Computed properties of Sn4Ge2SeTe5 (P3m1)

The starting structure is that of Sn2GeTe3 (P-3m1), with 1/6 of the Te replaced by Se in one ordered arrangement.

Structure relaxed by PBE in the program GPAW. Also run on that structure: the hybrid HSE06 (VASP). Relaxed separately: the machine-learned potential SevenNet-0 and PBEsol (VASP).

Computing times, on virtual CPUs of a shared server
Method | k-points | One run
PBE (GPAW) | 7×7×1 | 2.2 min on 2 CPUs
PBEsol (VASP) | 7×7×1 | not given
LAK (VASP) | 7×7×1 | not given
HSE06 (VASP) | 4×4×1 | not given
SevenNet-0 | n/a | under 1 s on 1 CPU
One run is the wall time to compute the 12-atom cell from scratch, at fixed geometry with those k-points, plus any analysis of its bands, orbitals and charges, which differs between methods.

Spin-orbit coupling is left out of the properties listed below, though the crystal holds Te.

The crystal is trigonal (P3m1). Its primitive cell in extended XYZ format, in Å:
12
Lattice="2.184 -3.7828 0 2.184 3.7828 0 0 0 22.1629" pbc="T T T"
Ge 0 0 16.662
Ge 0 0 5.371
Se 2.184 -1.261 18.498
Sn 2.184 -1.261 12.971
Sn 2.184 1.261 19.927
Sn 2.184 -1.261 1.696
Sn 2.184 1.261 9.046
Te 2.184 1.261 15.206
Te 0 0 22.154
Te 2.184 -1.261 7.337
Te 2.184 1.261 3.926
Te 0 0 11.265

Band gap (eV): PBE gives 0.36, HSE06 gives 0.50, PBEsol gives 0.18
Formation energy (eV/atom): PBE gives −0.230, SevenNet-0 gives −0.263, PBEsol gives −0.247
Volume per atom (Å³): PBE gives 30.52, SevenNet-0 gives 30.80, PBEsol gives 28.65
Harmonic-mean electron mass (m_e): PBE gives 0.376

In PBE the gap is nearly direct; the valence edge is mainly Te p and Sn s. In VASP, PBE gives a harmonic-mean electron mass of 0.344 m_e.

At 0 K, SevenNet-0 finds it unstable against strain.